Relaxed structures: RuAs4

Biaxial strain was applied to RuAs4 in the (100) plane. Positive strain is tensile. The atoms and the rest of the lattice relaxed, so that the only stress is the imposed one.

RuAs4 (P21/c), relaxed in PBE (VASP):
{"group": "P2_1/c", "cell": {"a": 5.084, "b": 5.092, "c": 7.57, "beta": 99.8}, "sites": [["As", "4e", 0.1971, 0.1936, 0.7479], ["As", "4e", 0.3681, 0.6639, 0.0844], ["Ru", "2a", 0, 0, 0]]}

RuAs4 (P21/c), -2% biaxial strain in the (100) plane, relaxed in PBE (VASP):
{"group": "P2_1/c", "cell": {"a": 5.174, "b": 4.99, "c": 7.419, "beta": 99.79}, "sites": [["As", "4e", 0.2008, 0.194, 0.7498], ["As", "4e", 0.3683, 0.6666, 0.0835], ["Ru", "2a", 0, 0, 0]]}

RuAs4 (P21/c), -1% biaxial strain in the (100) plane, relaxed in PBE (VASP):
{"group": "P2_1/c", "cell": {"a": 5.129, "b": 5.041, "c": 7.494, "beta": 99.79}, "sites": [["As", "4e", 0.1989, 0.1938, 0.7488], ["As", "4e", 0.3682, 0.6651, 0.084], ["Ru", "2a", 0, 0, 0]]}

RuAs4 (P21/c), +1% biaxial strain in the (100) plane, relaxed in PBE (VASP):
{"group": "P2_1/c", "cell": {"a": 5.041, "b": 5.143, "c": 7.646, "beta": 99.8}, "sites": [["As", "4e", 0.1954, 0.1933, 0.7469], ["As", "4e", 0.3679, 0.6628, 0.0847], ["Ru", "2a", 0, 0, 0]]}

RuAs4 (P21/c), +2% biaxial strain in the (100) plane, relaxed in PBE (VASP):
{"group": "P2_1/c", "cell": {"a": 4.998, "b": 5.194, "c": 7.722, "beta": 99.82}, "sites": [["As", "4e", 0.1937, 0.1931, 0.7459], ["As", "4e", 0.3676, 0.662, 0.0849], ["Ru", "2a", 0, 0, 0]]}

RuAs4 (P21/c), +2% biaxial strain in the (100) plane, other dimensions held, relaxed in PBE (VASP):
{"group": "P2_1/c", "cell": {"a": 5.087, "b": 5.194, "c": 7.722, "beta": 99.99}, "sites": [["As", "4e", 0.1955, 0.1929, 0.7471], ["As", "4e", 0.3678, 0.6622, 0.0854], ["Ru", "2a", 0, 0, 0]]}
